Relaxed structures: InGa2P3

Films of InGa2P3 with (110) faces were cut to different thicknesses. Each has the bulk's composition, and bare surfaces. Indices refer to the conventional cell of the ordered crystal (Cmc21). On the hexagonal axes of the simpler crystal in which Ga and In aren't told apart, (110) is of the type {21-30}. The in-plane lattice was held at the bulk's, and all atoms relaxed.

InGa2P3 (Cmc21), relaxed in PBE (VASP):
{"group": "Cmc2_1", "cell": {"a": 3.977, "b": 20.757, "c": 6.564}, "sites": [["Ga", "4a", 0, 0.2215, 0.4991], ["Ga", "4a", 0, 0.4434, 0.0008], ["In", "4a", 0, 0.1116, 0.0006], ["P", "4a", 0, 0.1117, 0.3923], ["P", "4a", 0, 0.2281, 0.8664], ["P", "4a", 0, 0.4507, 0.3629]]}

The (110) surface of InGa2P3 (Cmc21), 3.9 Å film, relaxed in PBE (VASP):
12
Lattice="6.5639 0 0 0 10.5675 0 0 0 16.0344" pbc="T T F"
P 4.06 8.255 6.423
P 1.001 6.002 6.785
In 6.428 8.202 7.269
P 4.377 1.436 7.386
Ga 3.139 6.462 7.599
Ga 3.168 10.038 7.6
Ga 6.45 1.278 8.435
Ga 6.421 4.854 8.436
P 1.095 9.88 8.649
In 3.146 3.115 8.765
P 4.283 5.314 9.249
P 0.778 3.061 9.611

The (110) surface of InGa2P3 (Cmc21), 7.8 Å film, relaxed in PBE (VASP):
24
Lattice="6.5639 0 0 0 10.5675 0 0 0 19.9408" pbc="T T F"
P 3.951 8.364 6.324
P 0.937 5.795 6.872
In 6.352 8.035 6.965
Ga 3.09 6.495 7.392
P 4.193 1.457 7.474
Ga 3.431 9.861 8.121
P 0.99 9.921 8.197
Ga 6.333 1.341 8.281
Ga 0.108 5.268 9.04
P 4.236 5.376 9.119
In 3.379 2.936 9.378
P 0.784 3.007 9.593
P 4.066 9.057 10.348
In 0.097 9.128 10.563
P 0.954 6.688 10.822
Ga 3.39 6.796 10.901
Ga 3.051 0.156 11.66
P 4.272 2.144 11.744
Ga 0.149 2.204 11.82
P 0.911 0.04 12.467
Ga 6.372 5.57 12.549
In 3.07 4.029 12.976
P 4.219 6.269 13.069
P 0.669 3.7 13.617

The (110) surface of InGa2P3 (Cmc21), 11.7 Å film, relaxed in PBE (VASP):
36
Lattice="6.5639 0 0 0 10.5675 0 0 0 23.8473" pbc="T T F"
P 3.918 8.361 6.338
P 0.918 5.789 6.907
In 6.326 8.021 6.926
Ga 3.071 6.493 7.412
P 4.155 1.445 7.462
P 0.968 9.926 8.131
Ga 3.41 9.855 8.151
Ga 6.29 1.336 8.268
Ga 0.073 5.27 9.073
P 4.21 5.353 9.134
In 3.342 2.914 9.376
P 0.757 3.013 9.565
In 0.062 9.042 10.43
P 4.039 9.051 10.365
P 0.937 6.653 10.853
Ga 3.352 6.8 10.862
P 4.228 2.137 11.675
Ga 0.053 2.273 11.75
Ga 3.335 10.54 12.098
P 0.946 0.108 12.172
Ga 0.07 6.013 12.986
P 4.219 6.16 12.994
In 3.344 3.771 13.417
P 0.757 3.762 13.482
P 4.039 9.8 14.282
In 0.06 9.899 14.472
P 0.928 7.46 14.713
Ga 3.355 7.543 14.775
Ga 3.008 0.91 15.579
P 4.25 2.887 15.717
Ga 0.128 2.958 15.696
P 0.873 0.801 16.385
Ga 6.353 6.32 16.435
In 3.044 4.792 16.921
P 4.2 7.024 16.94
P 0.636 4.452 17.509
